Relaxed structures: ScPb2TaO6

A uniaxial stress strained ScPb2TaO6 along [001]. Positive strain is tensile. Indices refer to the conventional cell of the ordered crystal (Amm2). The atoms and the rest of the lattice relaxed, so that the only stress is the imposed one.

ScPb2TaO6 (Amm2), -1% uniaxial strain along [001], relaxed in PBEsol:
{"group": "Amm2", "cell": {"a": 8.107, "b": 5.773, "c": 5.78}, "sites": [["O", "4c", 0.2385, 0, 0.463], ["O", "4d", 0, 0.2489, 0.2318], ["O", "4e", 0.5, 0.2319, 0.2223], ["Pb", "4c", 0.2772, 0, 0.0505], ["Sc", "2b", 0.5, 0, 0.5041], ["Ta", "2a", 0, 0, 0.5205]]}

ScPb2TaO6 (Amm2), -0.5% uniaxial strain along [001], relaxed in PBEsol:
{"group": "Amm2", "cell": {"a": 8.096, "b": 5.768, "c": 5.809}, "sites": [["O", "4c", 0.2384, 0, 0.4622], ["O", "4d", 0, 0.2491, 0.2313], ["O", "4e", 0.5, 0.2322, 0.2222], ["Pb", "4c", 0.2771, 0, 0.0518], ["Sc", "2b", 0.5, 0, 0.5039], ["Ta", "2a", 0, 0, 0.521]]}

ScPb2TaO6 (Amm2), +0.5% uniaxial strain along [001], relaxed in PBEsol:
{"group": "Amm2", "cell": {"a": 8.076, "b": 5.757, "c": 5.868}, "sites": [["O", "4c", 0.2383, 0, 0.4606], ["O", "4d", 0, 0.2494, 0.23], ["O", "4e", 0.5, 0.2328, 0.222], ["Pb", "4c", 0.2768, 0, 0.0545], ["Sc", "2b", 0.5, 0, 0.5036], ["Ta", "2a", 0, 0, 0.5219]]}

ScPb2TaO6 (Amm2), +1% uniaxial strain along [001], relaxed in PBEsol:
{"group": "Amm2", "cell": {"a": 8.066, "b": 5.753, "c": 5.897}, "sites": [["O", "4c", 0.2383, 0, 0.4599], ["O", "4d", 0, 0.2495, 0.2294], ["O", "4e", 0.5, 0.233, 0.2219], ["Pb", "4c", 0.2766, 0, 0.0558], ["Sc", "2b", 0.5, 0, 0.5034], ["Ta", "2a", 0, 0, 0.5225]]}

ScPb2TaO6 (Amm2), +1% uniaxial strain along [001], other dimensions held, relaxed in PBEsol:
{"group": "Amm2", "cell": {"a": 8.086, "b": 5.762, "c": 5.897}, "sites": [["O", "4c", 0.2381, 0, 0.46], ["O", "4d", 0, 0.2497, 0.229], ["O", "4e", 0.5, 0.2328, 0.2216], ["Pb", "4c", 0.2768, 0, 0.0564], ["Sc", "2b", 0.5, 0, 0.5035], ["Ta", "2a", 0, 0, 0.5223]]}
